Relaxed structures: GaSe

In a sheet of GaSe, a fraction x of the Se atoms was replaced by S. Every composition used one cell of 12 atoms with 6 of these sites, and the atoms and the in-plane lattice relaxed.

A sheet of Ga3Se2S, relaxed in PBE (GPAW):
12
Lattice="-5.6373 3.2547 0 0 -6.5094 0 0 0 17.736" pbc="T T F"
Se -3.758 -2.17 6.414
Se -1.879 1.085 6.437
S 0 -2.17 6.58
Ga -1.853 -3.231 7.63
Ga -3.791 0.011 7.63
Ga -5.63 3.221 7.63
Ga -5.604 -3.244 10.106
Ga -1.905 -3.231 10.106
Ga -3.766 -0.034 10.106
S -3.758 -2.17 11.156
Se 0 -2.17 11.322
Se -1.879 1.085 11.299

A sheet of Ga2SeS, relaxed in PBE (GPAW):
12
Lattice="-5.5929 3.229 0 0 -6.4581 0 0 0 17.6964" pbc="T T F"
Se 0 -2.153 6.373
S -3.729 -2.153 6.541
S -1.864 1.076 6.541
Ga 0 -6.43 7.596
Ga -1.889 -3.243 7.596
Ga -3.704 -0.014 7.596
Ga -1.84 -3.215 10.073
Ga -3.753 0.014 10.073
Ga 0 -0.029 10.073
S 0 -2.153 11.128
Se -3.729 -2.153 11.295
Se -1.864 1.076 11.295

A sheet of Ga6SeS5, relaxed in PBE (GPAW):
12
Lattice="-5.5061 3.179 0 0 -6.3579 0 0 0 17.6172" pbc="T T F"
Se 0 -2.119 6.342
S -3.671 -2.119 6.497
S -1.835 1.06 6.497
Ga 0 -6.328 7.583
Ga -1.862 -3.194 7.583
Ga -3.644 -0.015 7.583
Ga 0 -6.353 10.062
Ga -1.839 -3.181 10.062
Ga -3.667 -0.002 10.062
S -3.671 -2.119 11.149
S 0 -2.119 11.135
S -1.835 1.06 11.149
